Orthorhombic Hf4Mn from first principles

Hf4Mn was derived from Zr4Co (Ibam) by replacing Zr by Hf, then replacing Co by Mn.

How was it computed?
The geometry is from PBEsol (GPAW, 650 eV cutoff) under symmetry constraints. Single-point runs followed with r2SCAN (VASP) and rMS-RPBEl (VASP). Values from the machine-learned potential PET-OMat-S follow a separate relaxation.

Computing times, on virtual CPUs of a shared AMD EPYC server
Method | k-points | One run
PBEsol (GPAW) | 6×6×6 | 11 min on 8 CPUs
r2SCAN (VASP) | 6×6×6 | not given
rMS-RPBEl (VASP) | 6×6×6 | not given
PET-OMat-S | n/a | under 1 s on 1 CPU
One run is the wall time to compute the 10-atom cell from scratch, at fixed geometry with those k-points, plus any analysis of its bands, orbitals and charges, which differs between methods.

The formation energy's elemental references include antiferromagnetic fcc Mn. rMS-RPBEl is a regularised meta-GGA “made simple”, meant for molecules on metals. The density of states is a broadened average over interpolated bands, and can be 20% or more from the value at the Fermi level itself. The spins were started parallel, and another order may lie lower.

Where are the atoms?
data_Hf4Mn
_symmetry_space_group_name_H-M 'Ibam'
_symmetry_Int_Tables_number 72
_cell_length_a 5.796
_cell_length_b 12.711
_cell_length_c 5.34
_cell_angle_alpha 90
_cell_angle_beta 90
_cell_angle_gamma 90
loop_
_atom_site_label
_atom_site_fract_x
_atom_site_fract_y
_atom_site_fract_z
Mn1 0 0 0.25
Hf1 0.3542 0.3217 0
Hf2 0.335 0.0819 0

What is known of its stability?
At 0 K, PET-OMat-S finds no imaginary vibration in a supercell of 80 atoms.

What does the calculation predict?
Property | Method and value
Formation energy (eV/atom) | PBEsol gives 0.019, PET-OMat-S gives 0.027
Spin moment per atom (μB) | PBEsol gives 0.13, r2SCAN gives 0.27, rMS-RPBEl gives 0.20
Volume per atom (Å³) | PBEsol gives 19.67, PET-OMat-S gives 20.55
Bulk modulus (GPa) | PET-OMat-S gives 86
Density of states at E_F (states/eV per atom) | PBEsol gives 1.17, r2SCAN gives 1.03, rMS-RPBEl gives 1.10

It has no band gap in PBEsol, and the states at the Fermi level are mainly Hf d and Mn d.